Relaxed structures: CO2

Hydrostatic pressure was applied to CO2. The atoms and the lattice relaxed at each pressure.

CO2 (P42/mnm), relaxed in vdW-DF3-opt1 (Quantum ESPRESSO):
{"group": "P4_2/mnm", "cell": {"a": 4.194, "c": 4.57}, "sites": [["C", "2b", 0, 0, 0.5], ["O", "4g", 0.1969, 0.1969, 0.5]]}

CO2 (P42/mnm), at 1 GPa, relaxed in rev-vdW-DF2 (VASP):
{"group": "P4_2/mnm", "cell": {"a": 4.124, "c": 4.6}, "sites": [["C", "2b", 0, 0, 0.5], ["O", "4g", 0.2013, 0.2013, 0.5]]}

CO2 (P42/mnm), at 1 GPa, relaxed in vdW-DF3-opt1 (Quantum ESPRESSO):
{"group": "P4_2/mnm", "cell": {"a": 4.069, "c": 4.515}, "sites": [["C", "2b", 0, 0, 0.5], ["O", "4g", 0.2029, 0.2029, 0.5]]}

CO2 (P42/mnm), at 1 GPa, relaxed in LDA (CP2K):
{"group": "P4_2/mnm", "cell": {"a": 4.001, "c": 4.37}, "sites": [["C", "2b", 0, 0, 0.5], ["O", "4g", 0.206, 0.206, 0.5]]}

CO2 (P42/mnm), at 2 GPa, relaxed in rev-vdW-DF2 (VASP):
{"group": "P4_2/mnm", "cell": {"a": 4.036, "c": 4.539}, "sites": [["C", "2b", 0, 0, 0.5], ["O", "4g", 0.2055, 0.2055, 0.5]]}

CO2 (P42/mnm), at 2 GPa, relaxed in vdW-DF3-opt1 (Quantum ESPRESSO):
{"group": "P4_2/mnm", "cell": {"a": 3.987, "c": 4.471}, "sites": [["C", "2b", 0, 0, 0.5], ["O", "4g", 0.207, 0.207, 0.5]]}

CO2 (P42/mnm), at 2 GPa, relaxed in LDA (CP2K):
{"group": "P4_2/mnm", "cell": {"a": 3.938, "c": 4.333}, "sites": [["C", "2b", 0, 0, 0.5], ["O", "4g", 0.2092, 0.2092, 0.5]]}

CO2 (P42/mnm), at 4 GPa, relaxed in vdW-DF3-opt1 (Quantum ESPRESSO):
{"group": "P4_2/mnm", "cell": {"a": 3.881, "c": 4.398}, "sites": [["C", "2b", 0, 0, 0.5], ["O", "4g", 0.2125, 0.2125, 0.5]]}

CO2 (P42/mnm), at 4 GPa, relaxed in LDA (CP2K):
{"group": "P4_2/mnm", "cell": {"a": 3.84, "c": 4.285}, "sites": [["C", "2b", 0, 0, 0.5], ["O", "4g", 0.2144, 0.2144, 0.5]]}
